Relaxed structures: In2Ga3P5

In In2Ga3P5, every P atom was replaced by N, As or Sb. Each began in the structure of In2Ga3P5, and the atoms and the lattice relaxed within its symmetry.

In2Ga3P5 (R3m), relaxed in PW91 (SIESTA):
{"group": "R3m", "cell": {"a": 4.041, "c": 49.687}, "sites": [["Ga", "3a", 0, 0, 0.0032], ["Ga", "3a", 0, 0, 0.4001], ["Ga", "3a", 0, 0, 0.797], ["In", "3a", 0, 0, 0.1979], ["In", "3a", 0, 0, 0.6026], ["P", "3a", 0, 0, 0.0515], ["P", "3a", 0, 0, 0.2496], ["P", "3a", 0, 0, 0.4484], ["P", "3a", 0, 0, 0.6546], ["P", "3a", 0, 0, 0.8451]]}

In2Ga3N5 (R3m), relaxed in PW91 (SIESTA):
{"group": "R3m", "cell": {"a": 3.372, "c": 41.599}, "sites": [["Ga", "3a", 0, 0, 0.2039], ["Ga", "3a", 0, 0, 0.5996], ["Ga", "3a", 0, 0, 0.9954], ["In", "3a", 0, 0, 0.3966], ["In", "3a", 0, 0, 0.803], ["N", "3a", 0, 0, 0.1569], ["N", "3a", 0, 0, 0.3436], ["N", "3a", 0, 0, 0.5521], ["N", "3a", 0, 0, 0.7508], ["N", "3a", 0, 0, 0.9479]]}

In2Ga3As5 (R3m), relaxed in PW91 (SIESTA):
{"group": "R3m", "cell": {"a": 4.211, "c": 51.718}, "sites": [["As", "3a", 0, 0, 0.1546], ["As", "3a", 0, 0, 0.3456], ["As", "3a", 0, 0, 0.5515], ["As", "3a", 0, 0, 0.7503], ["As", "3a", 0, 0, 0.9486], ["Ga", "3a", 0, 0, 0.2029], ["Ga", "3a", 0, 0, 0.6], ["Ga", "3a", 0, 0, 0.9971], ["In", "3a", 0, 0, 0.3976], ["In", "3a", 0, 0, 0.8019]]}

In2Ga3Sb5 (R3m), relaxed in PBEsol (VASP):
{"group": "R3m", "cell": {"a": 4.441, "c": 54.465}, "sites": [["Ga", "3a", 0, 0, 0.2029], ["Ga", "3a", 0, 0, 0.6002], ["Ga", "3a", 0, 0, 0.9973], ["In", "3a", 0, 0, 0.3975], ["In", "3a", 0, 0, 0.8017], ["Sb", "3a", 0, 0, 0.1543], ["Sb", "3a", 0, 0, 0.3458], ["Sb", "3a", 0, 0, 0.5514], ["Sb", "3a", 0, 0, 0.7502], ["Sb", "3a", 0, 0, 0.9486]]}

In2Ga3Sb5 (R3m), relaxed in PW91 (SIESTA):
{"group": "R3m", "cell": {"a": 4.535, "c": 55.586}, "sites": [["Ga", "3a", 0, 0, 0.2028], ["Ga", "3a", 0, 0, 0.6001], ["Ga", "3a", 0, 0, 0.9974], ["In", "3a", 0, 0, 0.3977], ["In", "3a", 0, 0, 0.8017], ["Sb", "3a", 0, 0, 0.1541], ["Sb", "3a", 0, 0, 0.346], ["Sb", "3a", 0, 0, 0.5513], ["Sb", "3a", 0, 0, 0.7502], ["Sb", "3a", 0, 0, 0.9487]]}

In2Ga3As5 (R3m), held on the lattice of In2Ga3P5, relaxed in PBEsol (VASP):
{"group": "R3m", "cell": {"a": 3.967, "c": 48.838}, "sites": [["As", "3a", 0, 0, 0.0517], ["As", "3a", 0, 0, 0.2496], ["As", "3a", 0, 0, 0.4484], ["As", "3a", 0, 0, 0.655], ["As", "3a", 0, 0, 0.8447], ["Ga", "3a", 0, 0, 0.0031], ["Ga", "3a", 0, 0, 0.3998], ["Ga", "3a", 0, 0, 0.7964], ["In", "3a", 0, 0, 0.1982], ["In", "3a", 0, 0, 0.6032]]}

In2Ga3As5 (R3m), held on the lattice of In2Ga3P5, relaxed in r2SCAN (VASP):
{"group": "R3m", "cell": {"a": 3.979, "c": 48.994}, "sites": [["As", "3a", 0, 0, 0.0516], ["As", "3a", 0, 0, 0.2496], ["As", "3a", 0, 0, 0.4483], ["As", "3a", 0, 0, 0.655], ["As", "3a", 0, 0, 0.8447], ["Ga", "3a", 0, 0, 0.0032], ["Ga", "3a", 0, 0, 0.3999], ["Ga", "3a", 0, 0, 0.7965], ["In", "3a", 0, 0, 0.1981], ["In", "3a", 0, 0, 0.6031]]}

In2Ga3As5 (R3m), held on the lattice of In2Ga3P5, relaxed in PW91 (SIESTA):
{"group": "R3m", "cell": {"a": 4.04, "c": 49.685}, "sites": [["As", "3a", 0, 0, 0.0516], ["As", "3a", 0, 0, 0.2496], ["As", "3a", 0, 0, 0.4484], ["As", "3a", 0, 0, 0.6548], ["As", "3a", 0, 0, 0.8449], ["Ga", "3a", 0, 0, 0.003], ["Ga", "3a", 0, 0, 0.3999], ["Ga", "3a", 0, 0, 0.7966], ["In", "3a", 0, 0, 0.1982], ["In", "3a", 0, 0, 0.603]]}
